Crystal record: Li4Hf3TiRh4Pb4 (P-43m)

Li4Hf3TiRh4Pb4 was modelled from LiZrRhPb (F-43m) by replacing Zr by Hf, then replacing 25% of the Hf by Ti in an ordered pattern.

VASP relaxed the cell in HSE06, with PBE PAW potentials (Li_sv, Ti_sv, Rh_pv, Hf_pv, Pb_d), a 520 eV cutoff, Gaussian smearing of 0.02 eV, 25% exact exchange screened at 0.2 1/Å, and energies, forces and stresses corrected to twice the k-points along each axis by r2SCAN's change. A copy was also relaxed with r2SCAN (VASP).

Computing times, on virtual CPUs of a shared AMD EPYC server
Method | k-points | One run
HSE06 (VASP) | 2×2×2 | 6.3 min on 16 CPUs
r2SCAN (VASP) | 4×4×4 | 4.5 min on 2 CPUs
LAK (VASP) | 4×4×4 | 6 min on 1 CPU
ωB97X (VASP) | 2×2×2 | 8.1 min on 8 CPUs
One run is the wall time to compute the 16-atom cell from scratch, at fixed geometry with those k-points, plus any analysis of its bands, orbitals and charges, which differs between methods. Semilocal runs correct the energies, forces and stresses of HSE06 (VASP) for a coarse k-mesh, and a single run's time leaves them out.

Spin-orbit coupling is left out of the properties listed below, though the crystal holds Pb. Optical values are for the mean permittivity over polarisations, from direct transitions, broadened by 0.1 eV or more, and lack excitons, local fields and phonons. They have a k-mesh of their own (6×6×6), which can leave them a few per cent off. For HSE06 they come from its own bands, often on a coarser mesh. The onset of absorption is not the band gap. In tests on known crystals, it was typically 23% too low in PBEsol and 8% too low in r2SCAN, but 9% too high with the hybrid HSE06. The HSE06 k-mesh is coarse, which can put its gap about 0.1 eV off.

The crystal is cubic (P-43m). Its primitive cell in POSCAR format:
Li4Hf3TiRh4Pb4
1.0
0 6.4281 0
0 0 6.4281
6.4281 0 0
Li Ti Hf Rh Pb
4 1 3 4 4
Direct
0.9931 0.9931 0.9931
0.9931 0.5069 0.5069
0.5069 0.9931 0.5069
0.5069 0.5069 0.9931
0.75 0.75 0.75
0.75 0.25 0.25
0.25 0.75 0.25
0.25 0.25 0.75
0.5025 0.5025 0.5025
0.5025 0.9975 0.9975
0.9975 0.5025 0.9975
0.9975 0.9975 0.5025
0.25 0.25 0.25
0.25 0.75 0.75
0.75 0.25 0.75
0.75 0.75 0.25

Property | HSE06 | r2SCAN
Band gap (eV) | 1.55 | 1.28
Formation energy (eV/atom) | −0.634 | −0.537
Volume per atom (Å³) | 16.60 | 16.82
Onset of strong absorption (10 per μm), in eV | 2.04 | 1.66

In HSE06 the gap is indirect; the conduction edge is mainly Rh d and Hf d. ωB97X typically makes a semiconductor's gap 4.2 eV too wide. The hybrid ωB97X in the program VASP disagrees on the band gap, giving 5.44 eV.

At 0 K, PBEsol in the program VASP finds no imaginary vibration at the zone centre.